Relaxed structures: Ga4PAs2Sb

In Ga4PAs2Sb, every Ga atom was replaced by Al or In. Each began in the structure of Ga4PAs2Sb, and the atoms and the lattice relaxed within its symmetry.

Ga4PAs2Sb (P-4m2), relaxed in LDA (GPAW):
{"group": "P-4m2", "cell": {"a": 4.026, "c": 11.334}, "sites": [["As", "2e", 0, 0, 0.2372], ["Ga", "2g", 0, 0.5, 0.3599], ["Ga", "2g", 0, 0.5, 0.8854], ["P", "1b", 0.5, 0.5, 0], ["Sb", "1c", 0.5, 0.5, 0.5]]}

Ga4PAs2Sb (P-4m2), relaxed in r2SCAN-L (VASP):
{"group": "P-4m2", "cell": {"a": 4.066, "c": 11.465}, "sites": [["As", "2e", 0, 0, 0.2364], ["Ga", "2g", 0, 0.5, 0.3588], ["Ga", "2g", 0, 0.5, 0.8859], ["P", "1b", 0.5, 0.5, 0], ["Sb", "1c", 0.5, 0.5, 0.5]]}

Ga4PAs2Sb (P-4m2), relaxed in r2SCAN+D3(BJ) (VASP):
{"group": "P-4m2", "cell": {"a": 4.035, "c": 11.391}, "sites": [["As", "2e", 0, 0, 0.2363], ["Ga", "2g", 0, 0.5, 0.3587], ["Ga", "2g", 0, 0.5, 0.8863], ["P", "1b", 0.5, 0.5, 0], ["Sb", "1c", 0.5, 0.5, 0.5]]}

Ga4PAs2Sb (P-4m2), relaxed in WC (SIESTA):
{"group": "P-4m2", "cell": {"a": 4.074, "c": 11.475}, "sites": [["As", "2e", 0, 0, 0.2364], ["Ga", "2g", 0, 0.5, 0.359], ["Ga", "2g", 0, 0.5, 0.8863], ["P", "1b", 0.5, 0.5, 0], ["Sb", "1c", 0.5, 0.5, 0.5]]}

Al4PAs2Sb (P-4m2), relaxed in PBEsol (VASP):
{"group": "P-4m2", "cell": {"a": 4.071, "c": 11.461}, "sites": [["Al", "2g", 0, 0.5, 0.3571], ["Al", "2g", 0, 0.5, 0.8872], ["As", "2e", 0, 0, 0.2348], ["P", "1b", 0.5, 0.5, 0], ["Sb", "1c", 0.5, 0.5, 0.5]]}

Al4PAs2Sb (P-4m2), relaxed in LDA (GPAW):
{"group": "P-4m2", "cell": {"a": 4.036, "c": 11.364}, "sites": [["Al", "2g", 0, 0.5, 0.3578], ["Al", "2g", 0, 0.5, 0.8867], ["As", "2e", 0, 0, 0.2354], ["P", "1b", 0.5, 0.5, 0], ["Sb", "1c", 0.5, 0.5, 0.5]]}

Al4PAs2Sb (P-4m2), relaxed in r2SCAN-L (VASP):
{"group": "P-4m2", "cell": {"a": 4.064, "c": 11.453}, "sites": [["Al", "2g", 0, 0.5, 0.3572], ["Al", "2g", 0, 0.5, 0.8871], ["As", "2e", 0, 0, 0.2348], ["P", "1b", 0.5, 0.5, 0], ["Sb", "1c", 0.5, 0.5, 0.5]]}

Al4PAs2Sb (P-4m2), relaxed in r2SCAN+D3(BJ) (VASP):
{"group": "P-4m2", "cell": {"a": 4.052, "c": 11.425}, "sites": [["Al", "2g", 0, 0.5, 0.3569], ["Al", "2g", 0, 0.5, 0.8869], ["As", "2e", 0, 0, 0.2348], ["P", "1b", 0.5, 0.5, 0], ["Sb", "1c", 0.5, 0.5, 0.5]]}

Al4PAs2Sb (P-4m2), relaxed in WC (SIESTA):
{"group": "P-4m2", "cell": {"a": 4.085, "c": 11.501}, "sites": [["Al", "2g", 0, 0.5, 0.3576], ["Al", "2g", 0, 0.5, 0.8869], ["As", "2e", 0, 0, 0.2351], ["P", "1b", 0.5, 0.5, 0], ["Sb", "1c", 0.5, 0.5, 0.5]]}

In4PAs2Sb (P-4m2), relaxed in LDA (GPAW):
{"group": "P-4m2", "cell": {"a": 4.296, "c": 12.109}, "sites": [["As", "2e", 0, 0, 0.237], ["In", "2g", 0, 0.5, 0.3596], ["In", "2g", 0, 0.5, 0.8857], ["P", "1b", 0.5, 0.5, 0], ["Sb", "1c", 0.5, 0.5, 0.5]]}

In4PAs2Sb (P-4m2), relaxed in r2SCAN-L (VASP):
{"group": "P-4m2", "cell": {"a": 4.376, "c": 12.357}, "sites": [["As", "2e", 0, 0, 0.2363], ["In", "2g", 0, 0.5, 0.3591], ["In", "2g", 0, 0.5, 0.8862], ["P", "1b", 0.5, 0.5, 0], ["Sb", "1c", 0.5, 0.5, 0.5]]}

In4PAs2Sb (P-4m2), relaxed in WC (SIESTA):
{"group": "P-4m2", "cell": {"a": 4.369, "c": 12.31}, "sites": [["As", "2e", 0, 0, 0.2368], ["In", "2g", 0, 0.5, 0.3595], ["In", "2g", 0, 0.5, 0.8858], ["P", "1b", 0.5, 0.5, 0], ["Sb", "1c", 0.5, 0.5, 0.5]]}

Al4PAs2Sb (P-4m2), held on the lattice of Ga4PAs2Sb, relaxed in r2SCAN (VASP):
{"group": "P-4m2", "cell": {"a": 4.055, "c": 11.436}, "sites": [["Al", "2g", 0, 0.5, 0.357], ["Al", "2g", 0, 0.5, 0.8868], ["As", "2e", 0, 0, 0.2349], ["P", "1b", 0.5, 0.5, 0], ["Sb", "1c", 0.5, 0.5, 0.5]]}

Al4PAs2Sb (P-4m2), held on the lattice of Ga4PAs2Sb, relaxed in PBEsol (VASP):
{"group": "P-4m2", "cell": {"a": 4.048, "c": 11.403}, "sites": [["Al", "2g", 0, 0.5, 0.357], ["Al", "2g", 0, 0.5, 0.8872], ["As", "2e", 0, 0, 0.2347], ["P", "1b", 0.5, 0.5, 0], ["Sb", "1c", 0.5, 0.5, 0.5]]}

Al4PAs2Sb (P-4m2), held on the lattice of Ga4PAs2Sb, relaxed in LDA (GPAW):
{"group": "P-4m2", "cell": {"a": 4.026, "c": 11.334}, "sites": [["Al", "2g", 0, 0.5, 0.3577], ["Al", "2g", 0, 0.5, 0.8867], ["As", "2e", 0, 0, 0.2353], ["P", "1b", 0.5, 0.5, 0], ["Sb", "1c", 0.5, 0.5, 0.5]]}

Al4PAs2Sb (P-4m2), held on the lattice of Ga4PAs2Sb, relaxed in r2SCAN-L (VASP):
{"group": "P-4m2", "cell": {"a": 4.066, "c": 11.464}, "sites": [["Al", "2g", 0, 0.5, 0.3573], ["Al", "2g", 0, 0.5, 0.8871], ["As", "2e", 0, 0, 0.2348], ["P", "1b", 0.5, 0.5, 0], ["Sb", "1c", 0.5, 0.5, 0.5]]}

Al4PAs2Sb (P-4m2), held on the lattice of Ga4PAs2Sb, relaxed in r2SCAN+D3(BJ) (VASP):
{"group": "P-4m2", "cell": {"a": 4.035, "c": 11.393}, "sites": [["Al", "2g", 0, 0.5, 0.3569], ["Al", "2g", 0, 0.5, 0.8869], ["As", "2e", 0, 0, 0.2348], ["P", "1b", 0.5, 0.5, 0], ["Sb", "1c", 0.5, 0.5, 0.5]]}

Al4PAs2Sb (P-4m2), held on the lattice of Ga4PAs2Sb, relaxed in WC (SIESTA):
{"group": "P-4m2", "cell": {"a": 4.074, "c": 11.475}, "sites": [["Al", "2g", 0, 0.5, 0.3576], ["Al", "2g", 0, 0.5, 0.887], ["As", "2e", 0, 0, 0.2351], ["P", "1b", 0.5, 0.5, 0], ["Sb", "1c", 0.5, 0.5, 0.5]]}
